Relaxed structures: VPtS2Se2

In VPtS2Se2, every Pt atom was replaced by Zr, Sn or Hf. Each began in the structure of VPtS2Se2, and the atoms and the lattice relaxed within its symmetry.

VSnS2Se2 (P-3m1), held on the lattice of VPtS2Se2, spin-polarized, relaxed in PBE+D3(BJ) (VASP):
{"group": "P-3m1", "cell": {"a": 3.54, "c": 10.33}, "sites": [["S", "2d", "1/3", "2/3", 0.121], ["Se", "2d", "1/3", "2/3", 0.6607], ["Sn", "1b", 0, 0, 0.5], ["V", "1a", 0, 0, 0]]}
